Orthorhombic TlSbSn2O6 from first principles

This crystal was modelled from TlSbTi2O6 (Amm2; itself made from PbZrO3 by substitution) by replacing Ti by Sn.

VASP relaxed the cell in PBEsol, with PBE PAW potentials (O, Sn_d, Sb, Tl_d), a 520 eV cutoff, Gaussian smearing of 0.02 eV. A copy was also relaxed with the machine-learned potential MACE-MPA-0.

Computing times, on virtual CPUs of a shared server
Method | k-points | One run
PBEsol (VASP) | 3×6×6 | 98 s on 1 CPU
MACE-MPA-0 | n/a | under 1 s on 1 CPU
One run is the wall time to compute the 10-atom cell from scratch, at fixed geometry with those k-points, plus any analysis of its bands, orbitals and charges, which differs between methods.

Spin-orbit coupling is left out of the properties listed below, though the crystal holds Sb and Tl.

The crystal is orthorhombic (Amm2). Its primitive cell in extended XYZ format, in Å:
10
Lattice="8.1219 0 0 0 2.881 2.9489 0 -2.881 2.9489" pbc="T T T"
O 2.304 -1.572 1.739
O 2.304 1.572 1.739
O 0 0 3.183
O 5.818 -1.572 1.739
O 5.818 1.572 1.739
O 4.061 0 3.324
Sn 2.006 0 3.004
Sn 6.116 0 3.004
Sb 4.061 0 5.372
Tl 0 0 0.011

Sb has 5 O at 2.05 to 2.30 Å.

Property | PBEsol | MACE-MPA-0
Band gap (eV) | 0.87 | n/a
Formation energy (eV/atom) | −1.400 | −1.451
Volume per atom (Å³) | 13.80 | 14.46
Bulk modulus (GPa) | n/a | 105
Harmonic-mean electron mass (m_e) | 0.429 | n/a

In PBEsol the gap is indirect; the valence edge is mainly O p and Tl s; the conduction edge is mainly Sn s and O p.

At 0 K, MACE-MPA-0 finds it unstable, with imaginary vibration in a supercell of 40 atoms (down to 41i cm⁻¹).